Relaxed structures from a DFT study of Pb on W's site in WO3 (P21/c)

They can include metastable forms and reference structures, such as a clean host or a free molecule. Learned potentials proposed many of the starting structures, and made any amorphous part.

A periodic cell (O48PbW15, charge -2), relaxed in r2SCAN:
64
Lattice="0 -10.3897 0 10.5708 0 0.0118 5.0934 -5.1948 7.7434" pbc="T T T"
O 3.925 -6.853 0.036
O 9.309 -6.859 0.041
O 4.051 -1.7 0.018
O 9.218 -1.698 0.023
O 2.42 -10.834 1.493
O 10.048 -10.184 1.549
O 7.605 -10.645 1.738
O 4.972 -10.143 1.711
W 6.529 -9.215 1.672
Pb 1.258 -9.115 1.697
O 2.39 -5.458 1.703
O 7.689 -5.356 1.66
O 5.018 -4.945 1.668
O 10.286 -4.943 1.71
W 1.28 -4.019 1.672
W 6.546 -3.889 1.734
W 3.834 -11.763 2.202
W 9.3 -11.738 2.211
O 8.085 -8.018 2.174
O 5.555 -7.516 2.155
W 4.01 -6.551 2.23
W 9.151 -6.55 2.23
O 2.834 -2.915 2.238
O 8.085 -2.776 2.221
O 5.456 -2.352 2.201
O 10.809 -2.372 2.172
O 2.956 -8.002 2.317
O 10.737 -7.413 2.32
O 6.492 -9.401 3.826
O 11.779 -4.235 3.843
O 3.763 -11.29 3.901
O 9.293 -11.32 3.928
O 11.789 -9.581 3.945
O 3.972 -6.108 3.938
O 9.039 -6.125 3.936
O 6.505 -4.24 3.856
O 4.861 -13.166 5.419
O 7.643 -12.749 5.393
W 6.458 -9.015 5.544
O 10.202 -8.014 5.518
O 12.894 -7.61 5.51
W 6.451 -14.106 5.606
O 10.201 -13.219 5.591
O 12.859 -12.789 5.574
W 11.741 -8.996 5.603
O 4.921 -8.018 5.567
O 7.591 -7.608 5.567
W 11.743 -3.825 5.557
O 5.355 -10.602 6.033
O 7.955 -10.221 6.029
O 10.646 -5.416 6.034
O 13.235 -5.027 6.049
W 9.14 -11.617 6.078
W 14.415 -11.617 6.082
O 13.241 -10.218 6.149
W 9.12 -6.406 6.076
W 14.44 -6.409 6.082
O 5.343 -5.385 6.116
O 7.962 -5.025 6.097
O 10.63 -10.591 6.171
O 6.426 -13.749 7.454
O 11.698 -14.011 7.691
O 6.439 -8.81 7.694
O 11.696 -8.704 7.734

A periodic cell (O48PbW15), relaxed in r2SCAN:
64
Lattice="0 -10.3897 0 10.5708 0 0.0118 5.0934 -5.1948 7.7434" pbc="T T T"
O 6.2 -3.812 0.046
O 4.084 -6.703 0.092
O 4.11 -1.751 0.06
O 9.558 -1.305 0.126
O 2.586 -10.796 1.538
O 7.611 -5.466 1.647
O 5.271 -10.325 1.74
O 10.261 -4.832 1.728
W 1.433 -3.868 1.734
O 7.993 -10.473 1.778
W 6.739 -8.977 1.752
O 2.649 -8.191 1.849
O 2.314 -5.499 1.78
W 6.307 -4.147 1.799
O 8.06 -2.926 1.894
Pb 11.277 -9.546 2.027
W 4.038 -11.62 2.088
O 5.358 -7.745 2.146
O 4.883 -5.156 2.067
O 10.809 -2.301 2.126
W 3.676 -6.835 2.201
W 9.096 -1.561 2.167
O 8.069 -7.857 2.252
O 2.864 -2.881 2.263
O 5.468 -2.533 2.309
W 9.289 -6.251 2.36
O 10.629 -7.382 2.457
O 6.784 -4.175 3.839
O 9.072 -11.673 3.922
O 3.816 -11.222 3.917
O 6.563 -9.39 3.868
O 11.751 -4.205 3.861
O 3.585 -6.69 3.971
O 9.063 -5.856 4.062
O 12.203 -9.27 4.153
O 4.946 -13.166 5.234
O 12.905 -12.787 5.545
O 10.207 -7.917 5.465
W 6.411 -3.759 5.529
W 6.675 -9.086 5.596
O 7.623 -7.545 5.568
W 11.92 -3.916 5.587
O 10.247 -13.271 5.726
O 5.338 -5.429 5.712
O 7.593 -12.8 5.803
W 3.862 -11.492 5.789
W 11.673 -8.914 5.78
O 4.966 -8.092 5.768
O 10.661 -10.624 5.893
O 13.289 -5.062 5.943
O 5.414 -10.613 6.021
O 8.051 -10.209 5.989
W 9.269 -11.773 6.084
W 14.556 -6.575 6.091
W 9.102 -6.315 6.144
O 12.874 -7.593 6.163
O 10.638 -5.366 6.155
O 13.305 -10.242 6.329
O 7.88 -4.997 6.344
O 5.751 -13.87 7.536
O 11.857 -13.98 7.75
O 14.884 -13.699 7.669
O 14.575 -12.292 7.659
O 6.582 -8.814 7.736

A periodic cell (O48PbW15, charge +2), relaxed in r2SCAN:
64
Lattice="0 -10.3897 0 10.5708 0 0.0118 5.0934 -5.1948 7.7434" pbc="T T T"
O 9.129 -1.636 0.016
O 9.468 -6.881 0.054
O 3.87 -6.777 0.085
O 2.457 -10.616 1.002
O 10.014 -10.102 1.539
O 7.67 -5.332 1.505
W 1.205 -3.919 1.648
W 6.551 -3.936 1.627
O 7.597 -10.553 1.71
O 4.96 -10.127 1.727
W 6.509 -9.114 1.654
O 2.382 -5.297 1.739
O 5.001 -4.914 1.675
O 10.23 -4.898 1.766
O 2.696 -2.634 2.037
Pb 11.716 -9.151 2.07
O 8.034 -7.908 2.116
O 5.449 -7.495 2.147
W 3.988 -11.747 2.182
W 9.174 -11.704 2.228
W 3.926 -6.503 2.224
O 7.993 -2.754 2.188
O 10.689 -2.304 2.152
O 2.827 -7.957 2.264
W 9.145 -6.478 2.276
O 5.435 -2.388 2.348
O 10.701 -7.353 2.467
O 6.495 -9.292 3.808
O 6.574 -4.382 3.776
O 11.787 -4.066 3.817
O 9.119 -11.354 3.949
O 3.714 -11.292 3.86
O 3.929 -6.079 3.939
O 8.897 -6.043 3.971
O 11.865 -9.831 4.058
O 4.904 -13.227 5.419
O 10.263 -8.059 5.417
W 6.385 -3.877 5.42
W 6.405 -8.962 5.527
O 12.906 -7.665 5.481
W 11.675 -3.751 5.536
O 10.157 -13.145 5.57
O 4.913 -7.925 5.556
O 7.61 -7.58 5.632
O 7.537 -12.928 5.699
O 12.88 -12.766 5.65
W 11.886 -9.12 5.694
O 5.318 -10.588 5.928
O 10.562 -5.369 5.927
O 7.872 -10.232 6.018
W 9.282 -6.646 6.017
O 13.146 -5.034 6.025
W 14.447 -11.67 6.105
W 9.085 -11.57 6.126
W 14.366 -6.362 6.088
O 10.572 -10.563 6.225
O 5.306 -5.285 6.219
O 13.27 -10.232 6.308
O 7.837 -5.069 6.425
O 8.073 -14.874 7.718
O 11.613 -13.973 7.674
O 6.308 -8.815 7.66
O 11.617 -8.617 7.67
O 9.331 -6.941 7.736

A periodic cell (O48PbW15, charge -1, atomic moments summing to 0.8 μB), relaxed in r2SCAN:
64
Lattice="0 -10.3897 0 10.5708 0 0.0118 5.0934 -5.1948 7.7434" pbc="T T T"
O 6.135 -3.86 0.015
O 4.102 -1.709 0.018
O 9.361 -6.748 0.111
O 4.184 -6.616 0.065
O 9.633 -1.318 0.078
O 2.595 -10.788 1.577
O 7.981 -10.494 1.715
W 6.678 -8.987 1.737
O 2.679 -8.164 1.735
O 2.299 -5.484 1.73
O 7.561 -5.446 1.694
W 1.405 -3.842 1.724
O 5.271 -10.296 1.761
O 10.261 -4.805 1.786
W 6.283 -4.126 1.788
O 8.067 -2.925 1.77
O 4.846 -5.101 2.133
O 10.816 -2.266 2.138
W 9.072 -1.554 2.119
W 4.019 -11.609 2.236
Pb 11.313 -9.59 2.195
O 8.066 -7.896 2.232
O 5.365 -7.696 2.153
W 3.66 -6.8 2.168
O 2.875 -2.886 2.228
W 9.291 -6.308 2.284
O 5.5 -2.49 2.278
O 10.675 -7.383 2.402
O 6.808 -4.049 3.818
O 8.986 -11.712 3.886
O 6.585 -9.402 3.855
O 3.505 -6.707 3.939
O 11.797 -4.163 3.858
O 3.835 -11.254 3.957
O 9.038 -5.951 4.003
O 12.328 -9.102 4.158
O 4.958 -13.144 5.421
O 10.211 -7.925 5.451
W 6.457 -3.747 5.529
O 12.913 -12.766 5.627
W 6.633 -9.12 5.587
O 7.586 -7.567 5.591
O 5.355 -5.452 5.571
W 11.916 -3.915 5.593
O 10.24 -13.248 5.681
O 10.677 -10.602 5.739
O 4.919 -8.103 5.693
W 11.725 -8.871 5.79
O 7.588 -12.78 5.913
O 13.299 -5.044 5.921
W 9.295 -11.731 6.048
O 8.05 -10.202 5.986
W 4.008 -6.558 6.034
W 14.4 -11.539 6.143
O 5.407 -10.604 6.056
W 9.099 -6.345 6.104
O 10.64 -5.356 6.091
O 12.846 -7.52 6.245
O 13.265 -10.174 6.297
O 7.884 -4.992 6.26
O 5.799 -14.267 7.568
O 15.05 -14.355 7.74
O 11.81 -13.977 7.733
O 6.522 -8.789 7.725

A periodic cell (O48PbW15, charge +1, atomic moments summing to 0.8 μB), relaxed in r2SCAN:
64
Lattice="0 -10.3897 0 10.5708 0 0.0118 5.0934 -5.1948 7.7434" pbc="T T T"
O 6.606 -3.428 0.011
O 4.041 -1.636 0.04
O 9.218 -1.62 0.045
O 3.759 -6.941 0.06
O 9.411 -6.83 0.105
O 10.697 -9.38 0.44
O 2.501 -10.71 1.521
O 4.956 -5.021 1.511
O 7.681 -5.352 1.622
O 8.01 -10.456 1.724
O 5.193 -10.26 1.742
W 6.533 -9.037 1.688
W 6.427 -4.042 1.71
W 1.238 -3.848 1.681
O 2.349 -5.437 1.782
O 10.295 -4.896 1.758
O 5.496 -7.552 2.032
O 10.789 -2.197 2.004
W 9.053 -11.876 2.238
W 3.912 -11.74 2.216
O 8.101 -7.916 2.174
W 3.808 -6.528 2.199
O 2.808 -2.857 2.184
O 5.445 -2.453 2.246
Pb 11.852 -9.241 2.302
W 9.233 -6.496 2.263
O 2.987 -8.088 2.442
O 8.033 -2.893 2.375
O 10.777 -7.44 2.469
O 6.415 -4.394 3.738
O 6.557 -9.365 3.795
O 11.748 -4.107 3.823
O 9.271 -11.396 3.921
O 3.785 -11.315 3.909
O 3.986 -6.11 3.889
O 9.01 -6.054 3.949
O 11.687 -9.901 4.237
O 7.574 -12.862 5.437
W 6.393 -3.811 5.414
O 4.885 -13.216 5.464
W 6.53 -9.078 5.526
O 12.886 -7.667 5.498
O 12.906 -12.804 5.628
O 4.924 -8.043 5.587
O 10.193 -7.98 5.556
O 7.597 -7.607 5.595
W 11.813 -3.865 5.561
O 10.23 -13.189 5.659
W 11.68 -8.956 5.808
O 13.215 -5.096 5.946
O 5.34 -10.604 5.98
O 7.92 -10.285 5.969
O 5.348 -5.426 6.02
O 10.585 -5.366 6.009
W 9.171 -11.7 6.13
W 14.389 -11.584 6.148
W 14.485 -6.499 6.061
W 9.058 -6.351 6.099
O 7.871 -4.988 6.155
O 13.232 -10.228 6.29
O 10.539 -10.579 6.39
O 6.259 -13.93 7.596
O 11.761 -14.046 7.692
O 6.451 -8.843 7.69

A periodic cell (O48PbW15, charge -3, atomic moments summing to 1 μB), relaxed in r2SCAN:
64
Lattice="0 -10.3897 0 10.5708 0 0.0118 5.0934 -5.1948 7.7434" pbc="T T T"
O 9.324 -6.85 0.044
O 3.94 -6.849 0.041
O 4.076 -1.697 0.024
O 9.224 -1.703 0.029
O 2.418 -10.823 1.47
O 10.047 -10.165 1.545
O 7.682 -5.347 1.643
O 7.605 -10.647 1.722
O 4.972 -10.13 1.711
W 6.539 -9.206 1.669
Pb 1.26 -9.094 1.686
O 2.387 -5.456 1.689
O 5.016 -4.926 1.665
O 10.281 -4.926 1.707
W 1.285 -4.01 1.668
W 6.547 -3.868 1.732
O 8.092 -8.014 2.147
O 5.565 -7.503 2.149
W 3.834 -11.744 2.185
W 9.304 -11.725 2.197
W 4.017 -6.54 2.214
W 9.15 -6.531 2.215
O 2.841 -2.907 2.208
O 8.096 -2.773 2.223
O 10.817 -2.357 2.166
O 5.459 -2.335 2.217
O 2.967 -7.998 2.312
O 10.737 -7.393 2.338
O 6.508 -9.398 3.804
O 6.519 -4.222 3.849
O 11.794 -4.234 3.817
O 3.733 -11.281 3.881
O 9.282 -11.309 3.911
O 11.793 -9.584 3.911
O 3.965 -6.097 3.919
O 9.005 -6.109 3.916
O 4.918 -13.114 5.416
O 7.677 -12.768 5.432
W 6.464 -9.098 5.54
O 10.249 -7.963 5.496
O 12.918 -7.624 5.516
W 11.748 -3.908 5.55
O 10.268 -13.164 5.588
O 12.89 -12.805 5.59
W 11.73 -9.067 5.592
O 4.978 -7.966 5.562
O 7.612 -7.614 5.585
W 6.436 -3.807 5.628
O 5.322 -10.568 5.987
O 7.956 -10.214 6.018
O 10.612 -5.385 5.99
O 13.232 -5.033 6.04
W 9.112 -11.688 6.06
W 14.368 -11.675 6.068
O 10.604 -10.542 6.147
O 13.234 -10.205 6.145
W 9.077 -6.47 6.065
W 14.411 -6.487 6.067
O 5.307 -5.346 6.092
O 7.959 -5.023 6.103
O 6.426 -13.711 7.462
O 11.696 -14.015 7.69
O 6.435 -8.811 7.692
O 11.694 -8.671 7.743

A periodic cell (O48PbW15, charge +2), relaxed in HSE06:
64
Lattice="0 -10.3897 0 10.5708 0 0.0118 5.0934 -5.1948 7.7434" pbc="T T T"
O 9.465 -6.834 0.045
O 3.88 -6.706 0.073
O 2.474 -10.54 0.989
O 7.705 -5.294 1.543
O 10.075 -10.147 1.573
W 1.199 -3.934 1.65
W 6.556 -3.925 1.627
W 6.498 -9.128 1.656
O 5.044 -4.936 1.711
O 7.616 -10.517 1.767
O 4.971 -10.154 1.759
O 2.414 -5.261 1.783
O 10.255 -4.93 1.812
O 2.662 -2.604 1.991
Pb 11.721 -9.135 2.084
O 7.996 -7.876 2.081
O 5.416 -7.525 2.11
O 7.96 -2.71 2.145
O 10.657 -2.346 2.121
W 3.976 -11.759 2.169
W 9.184 -11.702 2.219
O 2.792 -7.914 2.189
W 3.927 -6.502 2.214
W 9.123 -6.481 2.288
O 5.4 -2.418 2.324
O 10.651 -7.389 2.434
O 3.694 -11.339 3.837
O 6.477 -9.237 3.818
O 6.608 -4.339 3.795
O 11.776 -4.02 3.828
O 9.137 -11.401 3.935
O 3.931 -6.135 3.926
O 8.875 -6.092 3.981
O 11.872 -9.777 4.053
O 10.299 -8.022 5.446
W 6.407 -3.88 5.433
O 4.956 -13.196 5.458
W 6.409 -8.959 5.53
O 12.938 -7.697 5.514
W 11.68 -3.753 5.539
O 10.192 -13.116 5.614
O 4.944 -7.898 5.602
O 7.578 -12.969 5.733
O 12.919 -12.815 5.685
W 11.899 -9.123 5.698
O 7.64 -7.62 5.678
O 5.267 -10.556 5.891
O 10.525 -5.341 5.895
O 7.832 -10.279 5.961
W 9.29 -6.645 6.023
O 13.119 -5.072 5.974
W 14.454 -11.682 6.103
W 9.087 -11.563 6.115
W 14.366 -6.36 6.083
O 10.538 -10.526 6.17
O 5.28 -5.264 6.171
O 13.225 -10.273 6.275
O 7.8 -5.091 6.474
O 8.093 -14.88 7.731
O 11.611 -14.038 7.682
O 6.301 -8.881 7.669
O 11.611 -8.662 7.672
O 9.352 -6.909 7.735
O 14.217 -6.777 7.752

A periodic cell (O48PbW15, charge +1, net moment 1 μB), relaxed in HSE06:
64
Lattice="0 -10.3897 0 10.5708 0 0.0118 5.0934 -5.1948 7.7434" pbc="T T T"
O 4.042 -1.583 0.038
O 9.199 -1.563 0.04
O 3.742 -6.875 0.054
O 9.414 -6.789 0.101
O 10.8 -9.406 0.449
O 4.991 -5.05 1.517
O 2.528 -10.681 1.593
W 6.513 -9.035 1.693
O 7.707 -5.314 1.657
W 6.432 -4.031 1.701
W 1.211 -3.833 1.688
O 8.039 -10.428 1.79
O 5.219 -10.287 1.785
O 2.375 -5.395 1.844
O 10.316 -4.907 1.796
O 5.472 -7.577 1.981
O 10.768 -2.206 1.965
O 8.072 -7.888 2.145
W 9.045 -11.865 2.238
W 3.899 -11.75 2.219
W 3.808 -6.491 2.195
O 2.789 -2.836 2.161
O 5.426 -2.481 2.187
Pb 11.885 -9.2 2.319
W 9.218 -6.504 2.265
O 8 -2.849 2.325
O 2.981 -8.046 2.381
O 10.74 -7.462 2.437
O 6.401 -4.351 3.728
O 6.533 -9.302 3.808
O 11.725 -4.041 3.837
O 9.285 -11.468 3.922
O 3.804 -11.382 3.913
O 4.017 -6.154 3.883
O 9.011 -6.106 3.947
O 11.629 -9.861 4.213
W 6.397 -3.815 5.408
O 4.927 -13.187 5.498
O 7.605 -12.906 5.461
W 6.539 -9.082 5.533
O 12.92 -7.719 5.504
O 10.232 -7.946 5.586
O 7.633 -7.653 5.642
W 11.819 -3.871 5.567
O 10.258 -13.169 5.731
O 12.941 -12.854 5.674
O 4.955 -8.011 5.65
W 11.681 -8.962 5.801
O 7.878 -10.328 5.915
O 13.169 -5.15 5.89
O 5.3 -10.568 5.962
O 5.299 -5.384 6.006
O 10.549 -5.338 5.983
W 9.169 -11.707 6.127
W 14.394 -11.587 6.149
W 14.485 -6.502 6.062
W 9.06 -6.35 6.099
O 7.835 -5.035 6.104
O 13.191 -10.28 6.237
O 10.495 -10.547 6.35
O 6.295 -13.981 7.589
O 11.772 -14.116 7.708
O 6.449 -8.893 7.709
O 11.715 -8.676 7.736

A periodic cell (O48PbW15), relaxed in HSE06:
64
Lattice="0 -10.3897 0 10.5708 0 0.0118 5.0934 -5.1948 7.7434" pbc="T T T"
O 6.783 -8.852 0.016
O 6.209 -3.855 0.044
O 4.069 -6.64 0.074
O 4.127 -1.71 0.066
O 9.535 -1.247 0.114
O 2.644 -10.74 1.542
W 6.748 -8.986 1.748
O 7.651 -5.423 1.668
W 1.436 -3.876 1.729
O 5.316 -10.371 1.8
O 8.023 -10.44 1.837
O 2.624 -8.138 1.841
O 2.356 -5.462 1.841
O 10.286 -4.862 1.777
W 6.314 -4.148 1.792
O 8.022 -2.87 1.847
Pb 11.321 -9.551 2.029
W 4.042 -11.612 2.095
O 5.331 -7.786 2.079
O 4.937 -5.194 2.082
O 10.78 -2.315 2.064
O 8.028 -7.826 2.23
W 3.691 -6.838 2.211
O 2.823 -2.845 2.223
W 9.095 -1.559 2.162
O 5.428 -2.575 2.288
W 9.284 -6.26 2.378
O 10.576 -7.419 2.48
O 6.792 -4.152 3.843
O 9.083 -11.74 3.907
O 3.799 -11.273 3.917
O 6.54 -9.325 3.875
O 11.73 -4.147 3.869
O 3.623 -6.728 3.964
O 9.036 -5.896 4.071
O 12.187 -9.246 4.159
O 4.986 -13.139 5.233
O 10.252 -7.881 5.513
W 6.421 -3.761 5.525
O 12.944 -12.835 5.578
W 6.668 -9.088 5.595
O 7.662 -7.587 5.615
W 11.917 -3.922 5.586
O 5.298 -5.392 5.695
O 10.283 -13.232 5.776
O 7.623 -12.844 5.818
W 3.858 -11.508 5.79
O 10.603 -10.581 5.848
W 11.683 -8.913 5.786
O 4.998 -8.047 5.806
O 7.994 -10.26 5.93
O 13.232 -5.115 5.89
O 5.364 -10.57 5.986
W 9.268 -11.768 6.087
W 14.56 -6.566 6.1
O 10.588 -5.324 6.125
O 12.918 -7.64 6.179
W 9.091 -6.311 6.156
O 13.264 -10.299 6.298
O 7.838 -5.032 6.332
O 5.72 -13.86 7.541
O 14.918 -13.673 7.641
O 14.635 -12.28 7.653
O 6.577 -8.887 7.74

A periodic cell (O48PbW15, charge -2), relaxed in HSE06:
64
Lattice="0 -10.3897 0 10.5708 0 0.0118 5.0934 -5.1948 7.7434" pbc="T T T"
O 3.933 -6.793 0.029
O 9.304 -6.8 0.037
O 4.046 -1.647 0.017
O 9.213 -1.647 0.019
O 2.451 -10.778 1.546
O 10.09 -10.21 1.596
O 5.007 -10.173 1.747
W 6.529 -9.218 1.678
Pb 1.256 -9.106 1.691
O 2.421 -5.418 1.747
O 7.712 -5.322 1.707
O 5.045 -4.965 1.701
O 10.31 -4.965 1.741
W 1.275 -4.022 1.676
W 6.543 -3.883 1.733
O 7.638 -10.605 1.79
O 8.05 -7.977 2.137
O 5.524 -7.548 2.123
O 10.778 -2.404 2.141
W 3.829 -11.765 2.201
W 9.3 -11.741 2.209
W 4.013 -6.552 2.225
W 9.142 -6.547 2.231
O 2.805 -2.886 2.207
O 8.056 -2.743 2.185
O 5.434 -2.371 2.168
O 2.931 -7.968 2.251
O 10.699 -7.435 2.272
O 6.487 -9.347 3.838
O 9.29 -11.378 3.922
O 3.778 -11.345 3.9
O 11.778 -9.52 3.927
O 3.975 -6.166 3.932
O 9.055 -6.179 3.938
O 6.497 -4.201 3.864
O 11.77 -4.183 3.854
O 7.673 -12.784 5.427
O 4.893 -13.136 5.453
W 6.462 -9.014 5.55
O 12.922 -7.648 5.543
W 6.453 -14.106 5.608
O 10.234 -13.191 5.631
O 12.896 -12.833 5.616
W 11.741 -8.996 5.591
O 4.953 -7.992 5.609
O 10.232 -7.988 5.554
O 7.625 -7.649 5.611
W 11.746 -3.827 5.562
O 5.323 -10.571 6.004
O 7.925 -10.257 5.988
O 10.616 -5.388 6.007
O 7.937 -5.061 6.049
O 13.203 -5.068 6.007
W 9.14 -11.614 6.072
W 14.413 -11.611 6.078
O 10.603 -10.567 6.125
O 13.209 -10.254 6.1
W 9.118 -6.401 6.074
W 14.438 -6.409 6.079
O 5.309 -5.365 6.074
O 6.436 -13.815 7.454
O 11.697 -14.071 7.7
O 6.437 -8.861 7.704
O 11.694 -8.758 7.737

A periodic cell (O48PbW15, charge -3, net moment 1 μB), relaxed in HSE06:
64
Lattice="0 -10.3897 0 10.5708 0 0.0118 5.0934 -5.1948 7.7434" pbc="T T T"
O 3.963 -6.779 0.034
O 9.313 -6.782 0.039
O 4.068 -1.644 0.025
O 9.228 -1.649 0.028
O 2.448 -10.768 1.533
O 10.093 -10.192 1.602
W 6.533 -9.205 1.677
Pb 1.257 -9.075 1.685
O 2.412 -5.418 1.733
O 7.698 -5.317 1.695
O 5.037 -4.939 1.709
O 10.298 -4.941 1.741
W 1.276 -4.01 1.675
W 6.542 -3.854 1.729
O 7.635 -10.605 1.775
O 5.003 -10.157 1.751
O 8.057 -7.974 2.115
O 5.537 -7.53 2.124
O 10.788 -2.385 2.141
W 3.825 -11.745 2.182
W 9.302 -11.725 2.194
O 2.951 -7.963 2.232
W 4.019 -6.534 2.208
W 9.133 -6.523 2.215
O 2.816 -2.88 2.182
O 8.07 -2.745 2.178
O 5.446 -2.348 2.176
O 10.697 -7.407 2.274
O 6.501 -9.347 3.817
O 11.783 -4.185 3.83
O 9.27 -11.371 3.904
O 3.754 -11.342 3.879
O 11.783 -9.505 3.885
O 3.958 -6.158 3.913
O 9.03 -6.165 3.919
O 6.51 -4.175 3.857
O 4.962 -13.069 5.46
O 7.72 -12.816 5.47
W 6.473 -9.112 5.547
O 10.295 -7.92 5.538
O 10.314 -13.124 5.63
O 12.935 -12.86 5.63
W 11.735 -9.075 5.575
O 5.023 -7.926 5.608
O 7.659 -7.669 5.625
O 12.957 -7.671 5.553
W 11.756 -3.922 5.557
W 6.445 -3.822 5.628
O 5.275 -10.522 5.962
O 7.914 -10.262 5.98
O 5.256 -5.312 6.043
O 10.563 -5.341 5.967
O 7.916 -5.076 6.047
O 13.19 -5.084 6
W 9.119 -11.702 6.052
W 14.37 -11.684 6.062
O 10.565 -10.506 6.078
O 13.187 -10.252 6.08
W 9.078 -6.479 6.063
W 14.418 -6.5 6.065
O 6.441 -13.791 7.461
O 11.69 -14.071 7.701
O 6.429 -8.856 7.706
O 11.688 -8.732 7.745

A periodic cell (O48PbW15, charge -1, net moment 1 μB), relaxed in HSE06:
64
Lattice="0 -10.3897 0 10.5708 0 0.0118 5.0934 -5.1948 7.7434" pbc="T T T"
O 3.938 -6.805 0.026
O 4.053 -1.649 0.007
O 9.303 -6.794 0.057
O 2.483 -10.752 1.55
O 10.105 -10.225 1.574
W 6.533 -9.223 1.67
O 2.428 -5.412 1.749
O 7.702 -5.308 1.659
O 5.05 -4.962 1.654
W 1.271 -4.032 1.669
W 6.543 -3.878 1.65
O 7.654 -10.602 1.78
O 5.021 -10.188 1.758
Pb 1.248 -9.137 1.843
O 10.308 -4.977 1.75
O 8.033 -7.963 2.141
O 5.519 -7.552 2.112
O 5.445 -2.387 2.147
O 10.768 -2.412 2.135
W 3.839 -11.776 2.208
W 9.291 -11.751 2.202
W 4.022 -6.545 2.219
W 9.129 -6.54 2.241
O 2.802 -2.875 2.187
O 8.044 -2.753 2.154
O 2.92 -7.951 2.26
O 10.668 -7.453 2.338
O 6.492 -9.348 3.836
O 6.483 -4.244 3.803
O 3.805 -11.403 3.92
O 9.266 -11.404 3.917
O 4.017 -6.146 3.928
O 8.986 -6.131 3.943
O 11.78 -4.179 3.851
O 11.78 -9.588 3.965
O 4.948 -13.185 5.549
O 7.677 -12.867 5.456
W 6.467 -9.032 5.547
O 10.239 -7.954 5.517
O 12.939 -7.65 5.507
W 6.462 -3.792 5.49
O 10.257 -13.173 5.622
O 12.926 -12.85 5.622
W 11.732 -8.964 5.603
O 4.966 -7.98 5.605
O 7.634 -7.659 5.619
W 11.759 -3.834 5.558
O 5.313 -10.576 5.995
O 7.907 -10.295 5.97
O 10.579 -5.369 5.992
O 13.201 -5.09 5.994
W 9.156 -11.622 6.073
W 14.396 -11.6 6.1
O 10.586 -10.545 6.133
O 13.209 -10.254 6.117
W 9.093 -6.393 6.076
W 14.457 -6.413 6.073
O 5.328 -5.331 6.131
O 7.881 -5.043 6.133
O 6.425 -13.587 7.556
O 11.697 -14.082 7.692
O 6.43 -8.878 7.697
O 11.69 -8.714 7.669
O 14.301 -6.849 7.747

A periodic cell (O48PbW15, charge -1, net moment 1 μB), relaxed in HSE06:
64
Lattice="0 -10.3897 0 10.5708 0 0.0118 5.0934 -5.1948 7.7434" pbc="T T T"
O 4.172 -6.557 0.047
O 6.147 -3.915 0.017
O 4.116 -1.645 0.025
O 9.364 -6.693 0.106
O 9.598 -1.289 0.064
O 2.646 -10.732 1.6
W 6.692 -9 1.735
O 2.66 -8.103 1.723
O 7.597 -5.394 1.734
W 1.413 -3.85 1.727
O 8.025 -2.869 1.735
O 8.018 -10.461 1.78
O 5.318 -10.33 1.809
O 2.344 -5.447 1.797
O 10.29 -4.829 1.832
W 6.287 -4.123 1.778
O 5.346 -7.733 2.088
O 4.902 -5.135 2.147
O 10.787 -2.284 2.08
W 9.07 -1.558 2.121
W 4.024 -11.603 2.236
Pb 11.34 -9.606 2.186
O 8.026 -7.861 2.195
W 3.684 -6.803 2.182
O 2.843 -2.845 2.191
O 5.456 -2.517 2.237
W 9.288 -6.311 2.292
O 10.625 -7.424 2.384
O 6.789 -4.011 3.824
O 8.989 -11.784 3.87
O 6.565 -9.339 3.86
O 3.538 -6.753 3.933
O 11.788 -4.095 3.869
O 3.847 -11.304 3.955
O 9.039 -5.999 4.005
O 12.281 -9.067 4.154
O 4.994 -13.117 5.459
O 10.234 -7.902 5.508
W 6.459 -3.749 5.526
W 6.63 -9.115 5.584
O 7.624 -7.606 5.64
O 5.305 -5.417 5.562
W 11.918 -3.911 5.592
O 10.277 -13.212 5.734
O 12.954 -12.812 5.669
O 10.617 -10.569 5.702
O 4.955 -8.062 5.724
W 11.722 -8.879 5.784
O 7.621 -12.831 5.925
O 7.995 -10.257 5.929
O 13.246 -5.098 5.883
O 5.367 -10.564 6.028
W 4.003 -6.552 6.039
W 9.287 -11.728 6.051
W 14.403 -11.539 6.143
W 9.099 -6.336 6.111
O 10.6 -5.318 6.057
O 13.22 -10.226 6.242
O 7.851 -5.029 6.229
O 12.878 -7.579 6.251
O 5.814 -14.298 7.569
O 15.091 -14.352 7.747
O 11.825 -14.046 7.742
O 6.524 -8.853 7.735

A periodic cell (O48PbW15, charge +2), relaxed in DD-RSH-CAM:
64
Lattice="0 -10.3897 0 10.5708 0 0.0118 5.0934 -5.1948 7.7434" pbc="T T T"
O 9.482 -6.788 0.032
O 3.875 -6.63 0.058
O 2.493 -10.501 0.994
O 10.129 -10.192 1.613
O 7.748 -5.248 1.576
W 6.562 -3.923 1.632
W 6.492 -9.137 1.661
W 1.202 -3.945 1.657
O 7.644 -10.473 1.837
O 4.995 -10.193 1.782
O 2.452 -5.22 1.837
O 5.089 -4.971 1.751
O 10.306 -4.98 1.857
O 2.624 -2.567 1.94
O 7.951 -7.835 2.04
Pb 11.734 -9.127 2.092
O 2.749 -7.869 2.109
O 5.372 -7.564 2.059
O 7.913 -2.663 2.098
O 10.608 -2.397 2.075
W 3.963 -11.777 2.153
W 9.19 -11.708 2.215
W 3.93 -6.506 2.205
W 9.106 -6.49 2.297
O 5.353 -2.459 2.301
O 10.591 -7.448 2.415
O 3.675 -11.382 3.809
O 6.46 -9.166 3.834
O 6.628 -4.292 3.809
O 11.764 -3.959 3.843
O 9.158 -11.458 3.922
O 3.932 -6.212 3.913
O 11.878 -9.715 4.049
O 8.853 -6.138 3.981
W 6.431 -3.872 5.441
O 5.027 -13.145 5.496
W 6.412 -8.955 5.538
O 10.35 -7.962 5.469
W 11.686 -3.752 5.545
O 12.985 -7.744 5.57
O 10.253 -13.066 5.672
O 12.974 -12.876 5.722
W 11.902 -9.128 5.705
O 4.992 -7.859 5.663
O 7.68 -7.663 5.728
O 7.638 -13.014 5.755
O 5.203 -10.506 5.854
O 7.776 -10.334 5.901
O 10.47 -5.294 5.867
O 13.086 -5.119 5.915
W 9.297 -6.636 6.026
W 14.453 -11.68 6.102
W 9.079 -11.556 6.104
O 10.474 -10.467 6.116
W 14.369 -6.353 6.075
O 5.249 -5.229 6.117
O 13.163 -10.332 6.254
O 7.763 -5.11 6.51
O 8.096 -14.909 7.73
O 11.629 -14.113 7.692
O 6.305 -8.96 7.682
O 11.595 -8.711 7.678
O 9.37 -6.876 7.724
O 14.214 -6.701 7.743
